Tetragonal In6P2As3Sb from first principles

The starting structure is that of InAs (F-43m), with 1/6 of the As replaced by Sb and 1/3 of the As replaced by P in one ordered arrangement.

How was it computed?
We optimised the atoms and lattice with plane-wave r2SCAN in our DFT code, keeping the symmetry. For comparison we relaxed it with the hybrid HSE06 (our DFT code) and PBEsol (our DFT code).

Computing times, on virtual CPUs of a shared AMD EPYC server
Method | k-points | One run
r2SCAN (our DFT code) | 6×6×2 | 84 s on 1 CPU
r2SCAN (VASP) | 6×6×2 | not given
PBEsol (our DFT code) | 6×6×2 | 32 s on 1 CPU
r2SCAN+D3(BJ)-ATM+SOC (our DFT code) | 6×6×2 | 79 s on 2 CPUs
HSE06 (our DFT code) | 4×4×1 | 47 s on 2 CPUs
HISS (our DFT code) | 4×4×1 | 53 s on 2 CPUs
One run is the wall time to compute the 12-atom cell from scratch, at fixed geometry with those k-points, plus any analysis of its bands, orbitals and charges, which differs between methods. Semilocal runs correct the energies, forces and stresses of HSE06 (our DFT code) and HISS (our DFT code) for a coarse k-mesh, and a single run's time leaves them out.

Spin-orbit coupling is left out of the properties listed below, though the crystal holds Sb. The formation energy's elemental references include orthorhombic P. The HSE06 k-mesh is coarse, which can put its gap about 0.1 eV off.

Where are the atoms?
data_In6P2As3Sb
_symmetry_space_group_name_H-M 'P-4m2'
_symmetry_Int_Tables_number 115
_cell_length_a 4.329
_cell_length_b 4.329
_cell_length_c 18.302
_cell_angle_alpha 90
_cell_angle_beta 90
_cell_angle_gamma 90
loop_
_atom_site_label
_atom_site_fract_x
_atom_site_fract_y
_atom_site_fract_z
P1 0 0 0.3394
As1 0.5 0.5 0.1786
As2 0.5 0.5 0.5
In1 0.5 0 0.2617
In2 0 0.5 0.0953
In3 0 0.5 0.4172
Sb1 0 0 0

What is known of its stability?
At 0 K, r2SCAN finds no imaginary vibration at the zone centre.

What does the calculation predict?
Property | Method and value
Band gap (eV) | r2SCAN gives 0.13, HSE06 gives 0.43, PBEsol gives 0.00
Formation energy (eV/atom) | r2SCAN gives −0.340, HSE06 gives −0.310, PBEsol gives −0.159
Volume per atom (Å³) | r2SCAN gives 28.58, HSE06 gives 28.53, PBEsol gives 28.23
Bulk modulus (GPa) | PBEsol gives 56

The r2SCAN gap is so narrow that the bands may be crossed or inverted. The hybrid HISS in our DFT code disagrees on the band gap, giving 0.84 eV.